Relaxed structures: Pt6ZnSn

In Pt6ZnSn, one Zn atom in 4 was replaced by Al or Ga. All runs used one cell of 32 atoms, in which the atoms and the lattice relaxed.

Al substituting for Zn in Pt6ZnSn (P4/mmm), 1 in 4, relaxed in PBE (VASP):
{"group": "I4/mmm", "cell": {"a": 11.297, "c": 7.984}, "sites": [["Al", "2b", 0, 0, 0.5], ["Pt", "8i", 0, 0.2491, 0], ["Pt", "8j", 0, 0.2492, 0.5], ["Pt", "16k", 0.1227, 0.3773, 0.25], ["Pt", "16m", 0.1218, 0.1218, 0.2524], ["Sn", "8h", 0.2493, 0.2493, 0], ["Zn", "2a", 0, 0, 0], ["Zn", "4c", 0, 0.5, 0]]}

Ga substituting for Zn in Pt6ZnSn (P4/mmm), 1 in 4, relaxed in PBE (VASP):
{"group": "I4/mmm", "cell": {"a": 11.305, "c": 7.989}, "sites": [["Ga", "2a", 0, 0, 0], ["Pt", "8i", 0, 0.251, 0], ["Pt", "8j", 0, 0.2495, 0.5], ["Pt", "16k", 0.1225, 0.3775, 0.25], ["Pt", "16m", 0.1224, 0.1224, 0.2491], ["Sn", "8h", 0.2495, 0.2495, 0.5], ["Zn", "2b", 0, 0, 0.5], ["Zn", "4c", 0, 0.5, 0]]}
